Relaxed structures: Mo3ReS8

The amount of Sb in Mo3ReS8 was varied, by putting it in place of one S atom (site 2 of 4) in cells of 24 and 12 atoms. In each cell the atoms and the lattice relaxed.

Sb substituting for S (site 2 of 4) in Mo3ReS8 (Imm2), 6.25% Sb, relaxed in PBE+D3(BJ):
24
Lattice="-6.309 0.0004 -0.0001 -3.1544 -0.0081 5.4428 1.5765 12.2855 -2.7403" pbc="T T T"
S -3.15 10.787 -1.855
S -0.006 10.787 -1.855
S -4.733 4.534 -0.916
S -1.578 4.537 -0.911
S -4.732 7.679 -0.911
S -1.578 7.675 -0.918
S -4.744 1.642 0.903
S -1.565 1.641 0.903
Mo -4.731 6.098 0.9
Mo -1.579 6.109 0.903
Sb -1.578 10.383 0.929
S -4.733 10.736 0.867
Mo -6.309 0.061 1.821
Mo -3.155 0.087 1.79
S -6.312 4.536 1.804
S -3.152 4.53 1.807
S -6.3 7.666 1.816
S -3.165 7.665 1.816
S -6.308 1.706 3.569
Mo -6.31 6.094 3.626
Mo -3.154 6.094 3.626
S -3.154 1.53 3.688
Re -7.758 0.098 4.533
Re -4.86 0.097 4.532

Sb substituting for S (site 2 of 4) in Mo3ReS8 (Imm2), 12.5% Sb, relaxed in PBE+D3(BJ):
12
Lattice="-3.1643 0 0 0 0.0073 -5.473 1.5822 -12.4701 2.7529" pbc="T T T"
S -1.582 -1.418 -4.6
S 0 -7.863 -3.631
S 0 -4.732 -3.635
S 0 -10.743 -1.802
Mo 0 -6.298 -1.806
Sb 0 -1.856 -1.828
Mo -1.582 -12.319 -0.939
S -1.582 -7.863 -0.897
S -1.582 -4.741 -0.883
S -1.582 -10.815 0.919
Mo -1.582 -6.309 0.933
Re 0 -12.286 1.866
